Computed properties of Rh3Zn2Sb (P-3m1)

The starting structure is a calculated one from the Open Quantum Materials Database.

Method
Structure relaxed by r2SCAN in our DFT code. Also run on that structure: the hybrid HSE06 (our DFT code). Relaxed separately: PBEsol (our DFT code) and the machine-learned potential PET-OMAD-S.

Computing times, on virtual CPUs of a shared AMD EPYC server
Method | k-points | One run
r2SCAN (our DFT code) | 9×9×7 | 34 s on 1 CPU
r2SCAN (VASP) | 9×9×7 | not given
PBEsol (our DFT code) | 9×9×7 | 23 s on 1 CPU
SCAN+rVV10 (VASP) | 9×9×7 | not given
r2SCAN+SOC (our DFT code) | 9×9×7 | 78 s on 1 CPU
HSE06 (our DFT code) | 9×9×7 | 44 s on 6 CPUs
PET-OMAD-S | n/a | under 1 s on 1 CPU
One run is the wall time to compute the 6-atom cell from scratch, at fixed geometry with those k-points, plus any analysis of its bands, orbitals and charges, which differs between methods.

HSE06 tends to make a metal's bands too wide and its moments too large, so a GGA is often nearer to measurement. The density of states is a broadened average over interpolated bands, and can be 20% or more from the value at the Fermi level itself.

Structure
Trigonal, P-3m1 (No. 164), with a = 4.343 Å, c = 5.328 Å
Zn 2d (1/3, 2/3, 0.141)
Rh 1a (0, 0, 0), 2d (2/3, 1/3, 0.341)
Sb 1b (0, 0, 1/2)

Stability
At 0 K, PBEsol finds no imaginary vibration at the zone centre.

Properties
Property | Method and value
Formation energy (eV/atom) | r2SCAN gives −0.475, PBEsol gives −0.437, PET-OMAD-S gives −0.450
Volume per atom (Å³) | r2SCAN gives 14.51, PBEsol gives 14.33, PET-OMAD-S gives 14.26
Bulk modulus (GPa) | PBEsol gives 193, PET-OMAD-S gives 179
Density of states at E_F (states/eV per atom) | r2SCAN gives 0.52, HSE06 gives 0.33, PBEsol gives 0.55
Highest phonon at Γ (cm⁻¹) | PBEsol gives 205, PET-OMAD-S gives 204

It has no band gap in r2SCAN, and the states at the Fermi level are mainly Rh d. It has none in HSE06 either.